Relaxed structures: Y4Si5Ge

A uniaxial stress strained Y4Si5Ge along [001]. Positive strain is tensile. Indices refer to the conventional cell of the ordered crystal (C2/m). The atoms and the rest of the lattice relaxed, so that the only stress is the imposed one.

Y4Si5Ge (C2/m), -1% uniaxial strain along [001], relaxed in r2SCAN (VASP):
{"group": "C2/m", "cell": {"a": 7.249, "b": 8.469, "c": 7.154, "beta": 113.36}, "sites": [["Ge", "2d", 0, 0.5, 0.5], ["Si", "2a", 0, 0, 0], ["Si", "4i", 0.095, 0, 0.3958], ["Si", "4i", 0.1037, 0.5, 0.9044], ["Y", "8j", 0.2485, 0.2769, 0.2493]]}

Y4Si5Ge (C2/m), -1% uniaxial strain along [001], relaxed in PBEsol (GPAW):
{"group": "C2/m", "cell": {"a": 7.139, "b": 8.417, "c": 7.061, "beta": 113.3}, "sites": [["Ge", "2d", 0, 0.5, 0.5], ["Si", "2a", 0, 0, 0], ["Si", "4i", 0.0962, 0, 0.3944], ["Si", "4i", 0.1055, 0.5, 0.9033], ["Y", "8j", 0.2484, 0.2784, 0.2492]]}

Y4Si5Ge (C2/m), -0.5% uniaxial strain along [001], relaxed in r2SCAN (VASP):
{"group": "C2/m", "cell": {"a": 7.249, "b": 8.46, "c": 7.19, "beta": 113.46}, "sites": [["Ge", "2d", 0, 0.5, 0.5], ["Si", "2a", 0, 0, 0], ["Si", "4i", 0.0949, 0, 0.3961], ["Si", "4i", 0.1038, 0.5, 0.9047], ["Y", "8j", 0.2485, 0.2767, 0.2493]]}

Y4Si5Ge (C2/m), -0.5% uniaxial strain along [001], relaxed in PBEsol (GPAW):
{"group": "C2/m", "cell": {"a": 7.142, "b": 8.407, "c": 7.097, "beta": 113.44}, "sites": [["Ge", "2d", 0, 0.5, 0.5], ["Si", "2a", 0, 0, 0], ["Si", "4i", 0.096, 0, 0.3946], ["Si", "4i", 0.1053, 0.5, 0.9035], ["Y", "8j", 0.2483, 0.2781, 0.2492]]}

Y4Si5Ge (C2/m), +0.5% uniaxial strain along [001], relaxed in r2SCAN (VASP):
{"group": "C2/m", "cell": {"a": 7.246, "b": 8.442, "c": 7.262, "beta": 113.65}, "sites": [["Ge", "2d", 0, 0.5, 0.5], ["Si", "2a", 0, 0, 0], ["Si", "4i", 0.0947, 0, 0.3968], ["Si", "4i", 0.1039, 0.5, 0.9054], ["Y", "8j", 0.2483, 0.2761, 0.2492]]}

Y4Si5Ge (C2/m), +0.5% uniaxial strain along [001], relaxed in PBEsol (GPAW):
{"group": "C2/m", "cell": {"a": 7.145, "b": 8.388, "c": 7.168, "beta": 113.7}, "sites": [["Ge", "2d", 0, 0.5, 0.5], ["Si", "2a", 0, 0, 0], ["Si", "4i", 0.0957, 0, 0.3951], ["Si", "4i", 0.1052, 0.5, 0.904], ["Y", "8j", 0.2483, 0.2775, 0.2492]]}

Y4Si5Ge (C2/m), +1% uniaxial strain along [001], relaxed in r2SCAN (VASP):
{"group": "C2/m", "cell": {"a": 7.245, "b": 8.433, "c": 7.299, "beta": 113.77}, "sites": [["Ge", "2d", 0, 0.5, 0.5], ["Si", "2a", 0, 0, 0], ["Si", "4i", 0.0946, 0, 0.3972], ["Si", "4i", 0.104, 0.5, 0.9057], ["Y", "8j", 0.2483, 0.2759, 0.2492]]}

Y4Si5Ge (C2/m), +1% uniaxial strain along [001], relaxed in PBEsol (GPAW):
{"group": "C2/m", "cell": {"a": 7.146, "b": 8.379, "c": 7.204, "beta": 113.83}, "sites": [["Ge", "2d", 0, 0.5, 0.5], ["Si", "2a", 0, 0, 0], ["Si", "4i", 0.0955, 0, 0.3954], ["Si", "4i", 0.1051, 0.5, 0.9042], ["Y", "8j", 0.2482, 0.2773, 0.2492]]}

Y4Si5Ge (C2/m), +1% uniaxial strain along [001], other dimensions held, relaxed in r2SCAN (VASP):
{"group": "C2/m", "cell": {"a": 7.26, "b": 8.451, "c": 7.299, "beta": 113.76}, "sites": [["Ge", "2d", 0, 0.5, 0.5], ["Si", "2a", 0, 0, 0], ["Si", "4i", 0.0945, 0, 0.3972], ["Si", "4i", 0.1038, 0.5, 0.9057], ["Y", "8j", 0.2483, 0.2758, 0.2492]]}

Y4Si5Ge (C2/m), +1% uniaxial strain along [001], other dimensions held, relaxed in PBEsol (GPAW):
{"group": "C2/m", "cell": {"a": 7.155, "b": 8.397, "c": 7.204, "beta": 113.78}, "sites": [["Ge", "2d", 0, 0.5, 0.5], ["Si", "2a", 0, 0, 0], ["Si", "4i", 0.0955, 0, 0.3953], ["Si", "4i", 0.1051, 0.5, 0.9042], ["Y", "8j", 0.2482, 0.2773, 0.2492]]}
